Crystal record: La4PSb3 (Cmmm)

La4PSb3 was modelled from La4PAs3 (Cmmm) by replacing As by Sb.

We optimised the atoms and lattice with plane-wave r2SCAN in VASP, keeping the symmetry. We then ran BLYP (Quantum ESPRESSO) on the result. For comparison we relaxed it with PBEsol (VASP) and the machine-learned potential SevenNet-l3i5.

Computing times, on virtual CPUs of a shared Intel Xeon server
Method | k-points | One run
r2SCAN (VASP) | 5×5×8 | not given
PBEsol (VASP) | 5×5×8 | not given
BLYP (Quantum ESPRESSO) | 5×5×8 | 7.4 min on 6 CPUs
MGGAC (VASP) | 5×5×8 | not given
HSE12s (VASP) | 3×3×5 | not given
HSE06 (VASP) | 6×6×8 | not given
SevenNet-l3i5 | n/a | under 1 s on 1 CPU
One run is the wall time to compute the 8-atom cell from scratch, at fixed geometry with those k-points, plus any analysis of its bands, orbitals and charges, which differs between methods. HSE06 (VASP) takes its exact exchange from every second k-point along each axis.

The formation energy's elemental references include orthorhombic P. The density of states is a broadened average over interpolated bands, and can be 20% or more from the value at the Fermi level itself.

The crystal is orthorhombic (Cmmm). Its primitive cell in JSON:
{"lattice_angstrom": [[4.5611, -6.439, 0.0], [4.5611, 6.439, 0.0], [0.0, 0.0, 4.5446]], "species": ["P", "Sb", "Sb", "Sb", "La", "La", "La", "La"], "fractional": [[0.0, 0.0, 0.5], [0.5, 0.5, 0.5], [0.0, 0.5, 0.0], [0.5, 0.0, 0.0], [0.2366, 0.2366, 0.0], [0.7634, 0.7634, 0.0], [0.7572, 0.2428, 0.5], [0.2428, 0.7572, 0.5]]}

Method | Formation energy (eV/atom) | Volume per atom (Å³) | Bulk modulus (GPa) | Density of states within 0.4 eV of E_F (states/eV per atom)
r2SCAN | −1.576 | 33.37 | n/a | 0.13
PBEsol | −1.297 | 31.77 | n/a | 0.23
SevenNet-l3i5 | −1.345 | 33.17 | 57 | n/a
BLYP | n/a | n/a | n/a | 0.18

It has no band gap in r2SCAN, and the states at the Fermi level are mainly La d and Sb p. It has none in HSE06 either.

At 0 K, SevenNet-l3i5 finds no imaginary vibration in a supercell of 64 atoms.